Relaxed structures: Sc4NiCu3

Films of Sc4NiCu3 with (110) faces were cut to different thicknesses. Each has the bulk's composition, and bare surfaces. The in-plane lattice was held at the bulk's, and all atoms relaxed.

The (110) surface of Sc4NiCu3 (P4/mmm), 4.5 Å film, relaxed in r2SCAN:
16
Lattice="12.9793 0 0 0 4.5225 0 0 0 15.2422" pbc="T T F"
Sc 4.854 2.261 6.421
Sc 8.126 2.261 6.421
Sc 1.545 2.261 6.451
Sc 11.434 2.261 6.451
Cu 3.24 0 6.82
Cu 6.49 0 6.819
Cu 9.739 0 6.82
Ni 0 0 6.858
Ni 0 2.261 8.384
Cu 3.24 2.261 8.423
Cu 6.49 2.261 8.423
Cu 9.739 2.261 8.423
Sc 1.545 0 8.791
Sc 4.854 0 8.822
Sc 8.126 0 8.822
Sc 11.434 0 8.791

The (110) surface of Sc4NiCu3 (P4/mmm), 4.5 Å film, relaxed in PBEsol:
16
Lattice="12.8812 0 0 0 4.484 0 0 0 15.2422" pbc="T T F"
Sc 4.816 2.242 6.421
Sc 8.065 2.242 6.421
Sc 1.533 2.242 6.452
Sc 11.349 2.242 6.452
Cu 3.216 0 6.829
Cu 6.441 0 6.832
Cu 9.665 0 6.829
Ni 0 0 6.861
Ni 0 2.242 8.381
Cu 3.216 2.242 8.413
Cu 6.441 2.242 8.41
Cu 9.665 2.242 8.413
Sc 1.533 0 8.79
Sc 4.816 0 8.821
Sc 8.065 0 8.821
Sc 11.349 0 8.79

The (110) surface of Sc4NiCu3 (P4/mmm), 6.7 Å film, relaxed in r2SCAN:
24
Lattice="12.9793 0 0 0 4.5225 0 0 0 17.4844" pbc="T T F"
Sc 4.86 2.261 6.446
Sc 8.12 2.261 6.446
Sc 1.545 2.261 6.489
Sc 11.434 2.261 6.489
Cu 3.214 0 6.688
Cu 6.49 0 6.665
Cu 9.765 0 6.688
Ni 0 0 6.77
Sc 1.554 0 8.742
Sc 4.864 0 8.742
Sc 8.116 0 8.742
Sc 11.425 0 8.742
Ni 0 2.261 8.742
Cu 3.258 2.261 8.742
Cu 6.49 2.261 8.742
Cu 9.722 2.261 8.742
Ni 0 0 10.714
Cu 3.214 0 10.796
Cu 6.49 0 10.819
Cu 9.765 0 10.796
Sc 1.545 2.261 10.995
Sc 4.86 2.261 11.038
Sc 8.12 2.261 11.038
Sc 11.434 2.261 10.995

The (110) surface of Sc4NiCu3 (P4/mmm), 6.7 Å film, relaxed in PBEsol:
24
Lattice="12.8812 0 0 0 4.484 0 0 0 17.4844" pbc="T T F"
Sc 1.537 2.242 6.505
Sc 4.823 2.242 6.457
Sc 8.058 2.242 6.457
Sc 11.344 2.242 6.505
Cu 3.195 0 6.705
Cu 6.441 0 6.685
Cu 9.686 0 6.705
Ni 0 0 6.783
Sc 1.545 0 8.742
Sc 4.826 0 8.742
Sc 8.056 0 8.742
Sc 11.336 0 8.742
Ni 0 2.242 8.742
Cu 3.233 2.242 8.742
Cu 6.441 2.242 8.742
Cu 9.648 2.242 8.742
Ni 0 0 10.702
Cu 3.195 0 10.779
Cu 6.441 0 10.8
Cu 9.686 0 10.779
Sc 1.537 2.242 10.979
Sc 4.823 2.242 11.027
Sc 8.058 2.242 11.027
Sc 11.344 2.242 10.979

The (110) surface of Sc4NiCu3 (P4/mmm), 9.0 Å film, relaxed in r2SCAN:
32
Lattice="12.9793 0 0 0 4.5225 0 0 0 19.7267" pbc="T T F"
Sc 4.854 2.261 6.337
Sc 8.126 2.261 6.337
Sc 1.535 2.261 6.447
Sc 11.444 2.261 6.447
Cu 3.219 0 6.723
Cu 6.49 0 6.677
Cu 9.76 0 6.723
Ni 0 0 6.818
Cu 6.49 2.261 8.433
Cu 3.271 2.261 8.463
Cu 9.708 2.261 8.463
Ni 0 2.261 8.587
Sc 1.573 0 8.787
Sc 4.871 0 8.769
Sc 8.108 0 8.769
Sc 11.407 0 8.787
Sc 1.573 2.261 10.94
Sc 11.407 2.261 10.94
Sc 4.871 2.261 10.958
Sc 8.108 2.261 10.958
Ni 0 0 11.139
Cu 3.271 0 11.264
Cu 6.49 0 11.294
Cu 9.708 0 11.264
Ni 0 2.261 12.909
Cu 3.219 2.261 13.004
Cu 6.49 2.261 13.049
Cu 9.76 2.261 13.004
Sc 1.535 0 13.28
Sc 11.444 0 13.28
Sc 4.854 0 13.39
Sc 8.126 0 13.39

The (110) surface of Sc4NiCu3 (P4/mmm), 9.0 Å film, relaxed in PBEsol:
32
Lattice="12.8812 0 0 0 4.484 0 0 0 19.7267" pbc="T T F"
Sc 4.813 2.242 6.366
Sc 8.068 2.242 6.366
Sc 1.525 2.242 6.458
Sc 11.356 2.242 6.458
Cu 6.441 0 6.716
Ni 0 0 6.834
Cu 3.193 0 6.752
Cu 9.688 0 6.752
Cu 6.441 2.242 8.449
Cu 3.239 2.242 8.479
Cu 9.643 2.242 8.479
Ni 0 2.242 8.563
Sc 1.552 0 8.799
Sc 4.828 0 8.785
Sc 8.053 0 8.785
Sc 11.329 0 8.799
Sc 1.552 2.242 10.927
Sc 4.828 2.242 10.941
Sc 8.053 2.242 10.941
Sc 11.329 2.242 10.927
Ni 0 0 11.164
Cu 3.239 0 11.248
Cu 9.643 0 11.248
Cu 6.441 0 11.277
Ni 0 2.242 12.893
Cu 3.193 2.242 12.975
Cu 6.441 2.242 13.01
Cu 9.688 2.242 12.975
Sc 1.525 0 13.269
Sc 11.356 0 13.269
Sc 4.813 0 13.361
Sc 8.068 0 13.361

The (110) surface of Sc4NiCu3 (P4/mmm), 11.2 Å film, relaxed in r2SCAN:
40
Lattice="12.9793 0 0 0 4.5225 0 0 0 21.9689" pbc="T T F"
Sc 1.54 2.261 6.444
Sc 4.844 2.261 6.381
Sc 8.135 2.261 6.381
Sc 11.439 2.261 6.444
Cu 3.206 0 6.703
Cu 6.49 0 6.678
Cu 9.774 0 6.703
Ni 0 0 6.785
Cu 6.49 2.261 8.548
Ni 0 2.261 8.62
Cu 3.236 2.261 8.575
Cu 9.743 2.261 8.575
Sc 4.854 0 8.742
Sc 8.125 0 8.742
Sc 1.552 0 8.765
Sc 11.427 0 8.765
Ni 0 0 10.984
Cu 3.234 0 10.984
Cu 6.49 0 10.984
Cu 9.745 0 10.984
Sc 1.559 2.261 10.984
Sc 4.858 2.261 10.984
Sc 8.121 2.261 10.984
Sc 11.42 2.261 10.984
Sc 1.552 0 13.204
Sc 4.854 0 13.226
Sc 8.125 0 13.226
Sc 11.427 0 13.204
Ni 0 2.261 13.349
Cu 3.236 2.261 13.394
Cu 6.49 2.261 13.421
Cu 9.743 2.261 13.394
Ni 0 0 15.184
Cu 3.206 0 15.266
Cu 6.49 0 15.291
Cu 9.774 0 15.266
Sc 1.54 2.261 15.525
Sc 11.439 2.261 15.525
Sc 4.844 2.261 15.588
Sc 8.135 2.261 15.588

The (110) surface of Sc4NiCu3 (P4/mmm), 11.2 Å film, relaxed in PBEsol:
40
Lattice="12.8812 0 0 0 4.484 0 0 0 21.9689" pbc="T T F"
Sc 4.806 2.242 6.419
Sc 8.075 2.242 6.419
Sc 1.528 2.242 6.474
Sc 11.354 2.242 6.474
Cu 3.181 0 6.74
Cu 6.441 0 6.721
Cu 9.7 0 6.74
Ni 0 0 6.812
Ni 0 2.242 8.626
Cu 3.21 2.242 8.599
Cu 6.441 2.242 8.573
Cu 9.671 2.242 8.599
Sc 1.538 0 8.785
Sc 4.816 0 8.766
Sc 8.065 0 8.766
Sc 11.344 0 8.785
Ni 0 0 10.984
Cu 3.207 0 10.984
Cu 6.441 0 10.984
Cu 9.674 0 10.984
Sc 1.542 2.242 10.984
Sc 4.818 2.242 10.984
Sc 8.063 2.242 10.984
Sc 11.339 2.242 10.984
Sc 1.538 0 13.184
Sc 4.816 0 13.203
Sc 8.065 0 13.203
Sc 11.344 0 13.184
Ni 0 2.242 13.343
Cu 3.21 2.242 13.37
Cu 6.441 2.242 13.395
Cu 9.671 2.242 13.37
Ni 0 0 15.156
Cu 3.181 0 15.229
Cu 6.441 0 15.248
Cu 9.7 0 15.229
Sc 1.528 2.242 15.495
Sc 4.806 2.242 15.55
Sc 8.075 2.242 15.55
Sc 11.354 2.242 15.495
